Trigonal Zn2Sb2Te5 from first principles

This crystal was built from Cd2Sb2Te5 (P-3m1; itself made from Ge2Sb2Te5 by substitution) by replacing Cd by Zn.

Structure relaxed by PBE+D3(BJ) in the program GPAW.

Computing times, on virtual CPUs of a shared server
Method | k-points | One run
PBE+D3(BJ) (GPAW) | 9×9×2 | 2.4 min on 2 CPUs
One run is the wall time to compute the 9-atom cell from scratch, at fixed geometry with those k-points, plus any analysis of its bands, orbitals and charges, which differs between methods.

A machine-learned potential finds that this structure, once disturbed, distorts and gains at least 22 meV per atom. The density of states is a broadened average over interpolated bands, and can be 20% or more from the value at the Fermi level itself. In a related crystal, the density of states at E_F still moved on a denser k-mesh.

Formation energy (eV/atom): PBE+D3(BJ) gives −0.153
Volume per atom (Å³): PBE+D3(BJ) gives 27.22
Density of states at E_F (states/eV per atom): PBE+D3(BJ) gives 0.13

It has no band gap in PBE+D3(BJ).

data_Zn2Sb2Te5
_symmetry_space_group_name_H-M 'P-3m1'
_symmetry_Int_Tables_number 164
_cell_length_a 4.151
_cell_length_b 4.151
_cell_length_c 16.414
_cell_angle_alpha 90
_cell_angle_beta 90
_cell_angle_gamma 120
loop_
_atom_site_label
_atom_site_fract_x
_atom_site_fract_y
_atom_site_fract_z
Zn1 0.6667 0.3333 0.0968
Sb1 0 0 0.3121
Te1 0 0 0
Te2 0.3333 0.6667 0.1896
Te3 0.6667 0.3333 0.4191